Relaxed structures: In2Ga2SSe3

In In2Ga2SSe3, a fraction x of the Ga atoms was replaced by Al. Every composition used one cell of 8 atoms with 2 of these sites, and the atoms and the lattice relaxed.

In2Ga2SSe3 (Pm), relaxed in r2SCAN+D3(BJ) (VASP):
{"group": "Pm", "cell": {"a": 6.662, "b": 3.82, "c": 8.508, "beta": 104.88}, "sites": [["Ga", "1a", 0.0005, 0, 0.9909], ["Ga", "1b", 0.6076, 0.5, 0.3409], ["In", "1a", 0.1055, 0, 0.3087], ["In", "1b", 0.5058, 0.5, 0.0225], ["S", "1b", 0.1187, 0.5, 0.8756], ["Se", "1a", 0.6295, 0, 0.856], ["Se", "1a", 0.817, 0, 0.4725], ["Se", "1b", 0.3307, 0.5, 0.4791]]}

In2Ga2SSe3 (Pm), relaxed in HSE06+D3(BJ) (VASP):
{"group": "Pm", "cell": {"a": 6.601, "b": 3.784, "c": 8.29, "beta": 105.19}, "sites": [["Ga", "1a", 0.9988, 0, 0.9861], ["Ga", "1b", 0.6098, 0.5, 0.3456], ["In", "1a", 0.107, 0, 0.3113], ["In", "1b", 0.5038, 0.5, 0.0198], ["S", "1b", 0.1163, 0.5, 0.8674], ["Se", "1a", 0.6255, 0, 0.849], ["Se", "1a", 0.8217, 0, 0.4803], ["Se", "1b", 0.3325, 0.5, 0.4867]]}

In2Ga2SSe3 (Pm), relaxed in PBEsol+D3(BJ) (SIESTA):
{"group": "Pm", "cell": {"a": 6.627, "b": 3.801, "c": 8.237, "beta": 105.32}, "sites": [["Ga", "1a", 0.9999, 0, 0.9839], ["Ga", "1b", 0.6096, 0.5, 0.3478], ["In", "1a", 0.1078, 0, 0.311], ["In", "1b", 0.5023, 0.5, 0.02], ["S", "1b", 0.1147, 0.5, 0.8597], ["Se", "1a", 0.623, 0, 0.8434], ["Se", "1a", 0.825, 0, 0.4866], ["Se", "1b", 0.333, 0.5, 0.4939]]}

In2AlGaSSe3 (Pm), relaxed in rev-vdW-DF2 (VASP):
{"group": "Pm", "cell": {"a": 6.69, "b": 3.834, "c": 8.517, "beta": 104.98}, "sites": [["Al", "1a", 0.9944, 0, 0.9741], ["Ga", "1b", 0.6095, 0.5, 0.3527], ["In", "1a", 0.1049, 0, 0.3005], ["In", "1b", 0.5126, 0.5, 0.0311], ["S", "1b", 0.1192, 0.5, 0.8727], ["Se", "1a", 0.6233, 0, 0.8517], ["Se", "1a", 0.8249, 0, 0.4795], ["Se", "1b", 0.3265, 0.5, 0.4839]]}

In2AlGaSSe3 (Pm), relaxed in HSE06+D3(BJ) (VASP):
{"group": "Pm", "cell": {"a": 6.572, "b": 3.771, "c": 8.32, "beta": 105.09}, "sites": [["Al", "1a", 0.9949, 0, 0.9739], ["Ga", "1b", 0.6103, 0.5, 0.3527], ["In", "1a", 0.106, 0, 0.304], ["In", "1b", 0.5098, 0.5, 0.0277], ["S", "1b", 0.1182, 0.5, 0.8691], ["Se", "1a", 0.6226, 0, 0.85], ["Se", "1a", 0.8255, 0, 0.4818], ["Se", "1b", 0.3281, 0.5, 0.4868]]}

In2AlGaSSe3 (Pm), relaxed in PBEsol+D3(BJ) (SIESTA):
{"group": "Pm", "cell": {"a": 6.593, "b": 3.787, "c": 8.278, "beta": 105.16}, "sites": [["Al", "1a", 0.9955, 0, 0.9713], ["Ga", "1b", 0.6098, 0.5, 0.355], ["In", "1a", 0.1073, 0, 0.3034], ["In", "1b", 0.5088, 0.5, 0.0285], ["S", "1b", 0.1173, 0.5, 0.8617], ["Se", "1a", 0.6196, 0, 0.8448], ["Se", "1a", 0.8289, 0, 0.4875], ["Se", "1b", 0.3281, 0.5, 0.4939]]}

In2Al2SSe3 (Pm), relaxed in rev-vdW-DF2 (VASP):
{"group": "Pm", "cell": {"a": 6.67, "b": 3.822, "c": 8.569, "beta": 104.9}, "sites": [["Al", "1a", 0.9909, 0, 0.9687], ["Al", "1b", 0.6122, 0.5, 0.3624], ["In", "1a", 0.1055, 0, 0.2942], ["In", "1b", 0.5153, 0.5, 0.0363], ["S", "1b", 0.1205, 0.5, 0.8723], ["Se", "1a", 0.62, 0, 0.8518], ["Se", "1a", 0.8266, 0, 0.4781], ["Se", "1b", 0.3244, 0.5, 0.4823]]}

In2Al2SSe3 (Pm), relaxed in HSE06+D3(BJ) (VASP):
{"group": "Pm", "cell": {"a": 6.551, "b": 3.761, "c": 8.373, "beta": 104.98}, "sites": [["Al", "1a", 0.9921, 0, 0.9697], ["Al", "1b", 0.6126, 0.5, 0.3613], ["In", "1a", 0.1065, 0, 0.2985], ["In", "1b", 0.5122, 0.5, 0.0321], ["S", "1b", 0.1192, 0.5, 0.8689], ["Se", "1a", 0.6198, 0, 0.85], ["Se", "1a", 0.8268, 0, 0.4805], ["Se", "1b", 0.3262, 0.5, 0.4852]]}

In2Al2SSe3 (Pm), relaxed in PBEsol+D3(BJ) (SIESTA):
{"group": "Pm", "cell": {"a": 6.567, "b": 3.773, "c": 8.344, "beta": 105.03}, "sites": [["Al", "1a", 0.9924, 0, 0.9674], ["Al", "1b", 0.6121, 0.5, 0.3634], ["In", "1a", 0.1079, 0, 0.2978], ["In", "1b", 0.5113, 0.5, 0.0328], ["S", "1b", 0.1187, 0.5, 0.8622], ["Se", "1a", 0.6164, 0, 0.8446], ["Se", "1a", 0.8306, 0, 0.4859], ["Se", "1b", 0.3259, 0.5, 0.4921]]}
